Relaxed structures: In4Al3P2As5

In In4Al3P2As5, every P atom was replaced by N or Sb. Each began in the structure of In4Al3P2As5, and the atoms and the lattice relaxed within its symmetry.

In4Al3P2As5 (R3m), relaxed in PBEsol (VASP):
{"group": "R3m", "cell": {"a": 4.136, "c": 71.075}, "sites": [["Al", "3a", 0, 0, 0.3197], ["Al", "3a", 0, 0, 0.6102], ["Al", "3a", 0, 0, 0.749], ["As", "3a", 0, 0, 0.4262], ["As", "3a", 0, 0, 0.5757], ["As", "3a", 0, 0, 0.7146], ["As", "3a", 0, 0, 0.8585], ["As", "3a", 0, 0, 0.997], ["In", "3a", 0, 0, 0.034], ["In", "3a", 0, 0, 0.178], ["In", "3a", 0, 0, 0.4634], ["In", "3a", 0, 0, 0.8953], ["P", "3a", 0, 0, 0.1423], ["P", "3a", 0, 0, 0.2862]]}

In4Al3N2As5 (R3m), unstable to distortion according to a learned potential, relaxed in r2SCAN (VASP):
{"group": "R3m", "cell": {"a": 3.951, "c": 68.637}, "sites": [["Al", "3a", 0, 0, 0.2496], ["Al", "3a", 0, 0, 0.3865], ["Al", "3a", 0, 0, 0.686], ["As", "3a", 0, 0, 0.0064], ["As", "3a", 0, 0, 0.1424], ["As", "3a", 0, 0, 0.2852], ["As", "3a", 0, 0, 0.4217], ["As", "3a", 0, 0, 0.5708], ["In", "3a", 0, 0, 0.1047], ["In", "3a", 0, 0, 0.5322], ["In", "3a", 0, 0, 0.8258], ["In", "3a", 0, 0, 0.9683], ["N", "3a", 0, 0, 0.7132], ["N", "3a", 0, 0, 0.8572]]}

In4Al3N2As5 (R3m), unstable to distortion according to a learned potential, relaxed in PBEsol (VASP):
{"group": "R3m", "cell": {"a": 3.934, "c": 68.783}, "sites": [["Al", "3a", 0, 0, 0.2495], ["Al", "3a", 0, 0, 0.3862], ["Al", "3a", 0, 0, 0.6861], ["As", "3a", 0, 0, 0.0063], ["As", "3a", 0, 0, 0.1424], ["As", "3a", 0, 0, 0.2852], ["As", "3a", 0, 0, 0.4216], ["As", "3a", 0, 0, 0.5706], ["In", "3a", 0, 0, 0.1048], ["In", "3a", 0, 0, 0.532], ["In", "3a", 0, 0, 0.8261], ["In", "3a", 0, 0, 0.9685], ["N", "3a", 0, 0, 0.7134], ["N", "3a", 0, 0, 0.8573]]}

In4Al3Sb2As5 (R3m), relaxed in PBEsol (VASP):
{"group": "R3m", "cell": {"a": 4.273, "c": 73.471}, "sites": [["Al", "3a", 0, 0, 0.2522], ["Al", "3a", 0, 0, 0.3924], ["Al", "3a", 0, 0, 0.6767], ["As", "3a", 0, 0, 0.0006], ["As", "3a", 0, 0, 0.1406], ["As", "3a", 0, 0, 0.2856], ["As", "3a", 0, 0, 0.4258], ["As", "3a", 0, 0, 0.5762], ["In", "3a", 0, 0, 0.1047], ["In", "3a", 0, 0, 0.5404], ["In", "3a", 0, 0, 0.8195], ["In", "3a", 0, 0, 0.9646], ["Sb", "3a", 0, 0, 0.713], ["Sb", "3a", 0, 0, 0.8577]]}
